Relaxed structures: SrFeCO2

In SrFeCO2, one Fe atom in 6 was replaced by Cr or Ni. All runs used one cell of 30 atoms, in which the atoms and the lattice relaxed.

SrFeCO2 (P4/mmm), spin-polarized, relaxed in PBE (VASP):
{"group": "P4/mmm", "cell": {"a": 4.053, "c": 3.642}, "sites": [["C", "1c", 0.5, 0.5, 0], ["Fe", "1d", 0.5, 0.5, 0.5], ["O", "2e", 0, 0.5, 0.5], ["Sr", "1a", 0, 0, 0]]}

Cr substituting for Fe in SrFeCO2 (P4/mmm), 1 in 6, spin-polarized, relaxed in PBE (VASP):
{"group": "I4/mmm", "cell": {"a": 5.694, "c": 22.285}, "sites": [["C", "4e", 0, 0, 0.0819], ["C", "4e", 0, 0, 0.249], ["C", "4e", 0, 0, 0.4148], ["Cr", "2b", 0, 0, 0.5], ["Fe", "2a", 0, 0, 0], ["Fe", "4e", 0, 0, 0.1731], ["Fe", "4e", 0, 0, 0.3384], ["O", "8h", 0.2401, 0.2401, 0.5], ["O", "16m", 0.2498, 0.2498, 0.3328], ["Sr", "4d", 0, 0.5, 0.25], ["Sr", "8g", 0, 0.5, 0.0856]]}

Ni substituting for Fe in SrFeCO2 (P4/mmm), 1 in 6, spin-polarized, relaxed in PBE (VASP):
{"group": "I4/mmm", "cell": {"a": 5.733, "c": 21.906}, "sites": [["C", "4e", 0, 0, 0.0825], ["C", "4e", 0, 0, 0.2499], ["C", "4e", 0, 0, 0.4174], ["Fe", "2a", 0, 0, 0], ["Fe", "4e", 0, 0, 0.172], ["Fe", "4e", 0, 0, 0.3411], ["Ni", "2b", 0, 0, 0.5], ["O", "8h", 0.2469, 0.2469, 0], ["O", "16m", 0.247, 0.247, 0.332], ["Sr", "4d", 0, 0.5, 0.25], ["Sr", "8g", 0, 0.5, 0.082]]}
